Relaxed structures: Zr8CN7

A uniaxial stress strained Zr8CN7 along [100]. Positive strain is tensile. Indices refer to the conventional cell of the ordered crystal (P-1). On the cubic axes of the simpler crystal in which C and N aren't told apart, [100] is of the type <110>. The atoms and the rest of the lattice relaxed, so that the only stress is the imposed one.

Zr8CN7 (C2/m), +1.2% uniaxial strain along [100], relaxed in PBE:
{"group": "P-1", "cell": {"a": 3.3, "b": 5.633, "c": 10.769, "alpha": 95.11, "beta": 98.76, "gamma": 90.0}, "sites": [["C", "1e", 0.5, 0.5, 0], ["N", "1a", 0, 0, 0], ["N", "2i", 0.1258, 0.3742, 0.2513], ["N", "2i", 0.2498, 0.7505, 0.4997], ["N", "2i", 0.3738, 0.1232, 0.747], ["Zr", "2i", 0.0621, 0.6856, 0.1244], ["Zr", "2i", 0.1884, 0.0633, 0.3766], ["Zr", "2i", 0.312, 0.4378, 0.6239], ["Zr", "2i", 0.4377, 0.8107, 0.8756]]}

Zr8CN7 (C2/m), +2.4% uniaxial strain along [100], relaxed in PBE:
{"group": "P-1", "cell": {"a": 3.339, "b": 5.618, "c": 10.74, "alpha": 84.75, "beta": 81.1, "gamma": 89.99}, "sites": [["C", "1e", 0.5, 0.5, 0], ["N", "1a", 0, 0, 0], ["N", "2i", 0.1258, 0.3742, 0.7487], ["N", "2i", 0.2497, 0.7504, 0.5003], ["N", "2i", 0.3737, 0.123, 0.2531], ["Zr", "2i", 0.0621, 0.6856, 0.8757], ["Zr", "2i", 0.1884, 0.0635, 0.6234], ["Zr", "2i", 0.312, 0.4377, 0.3761], ["Zr", "2i", 0.4376, 0.8109, 0.1245]]}

Zr8CN7 (C2/m), +3.6% uniaxial strain along [100], relaxed in PBE:
{"group": "P-1", "cell": {"a": 3.378, "b": 5.604, "c": 10.713, "alpha": 84.62, "beta": 80.96, "gamma": 89.99}, "sites": [["C", "1e", 0.5, 0.5, 0], ["N", "1a", 0, 0, 0], ["N", "2i", 0.1258, 0.3743, 0.7487], ["N", "2i", 0.2497, 0.7504, 0.5003], ["N", "2i", 0.3736, 0.1229, 0.2533], ["Zr", "2i", 0.0621, 0.6856, 0.8758], ["Zr", "2i", 0.1884, 0.0636, 0.6234], ["Zr", "2i", 0.3119, 0.4376, 0.376], ["Zr", "2i", 0.4375, 0.8111, 0.1246]]}

Zr8CN7 (C2/m), +3.6% uniaxial strain along [100], other dimensions held, relaxed in PBE:
{"group": "P-1", "cell": {"a": 3.378, "b": 5.648, "c": 10.81, "alpha": 94.95, "beta": 98.93, "gamma": 90.0}, "sites": [["C", "1e", 0.5, 0.5, 0], ["N", "1a", 0, 0, 0], ["N", "2i", 0.1258, 0.3742, 0.2514], ["N", "2i", 0.2497, 0.7504, 0.4997], ["N", "2i", 0.3737, 0.1229, 0.7467], ["Zr", "2i", 0.0619, 0.685, 0.1239], ["Zr", "2i", 0.1884, 0.0636, 0.3766], ["Zr", "2i", 0.3119, 0.4375, 0.6239], ["Zr", "2i", 0.4375, 0.8111, 0.8755]]}
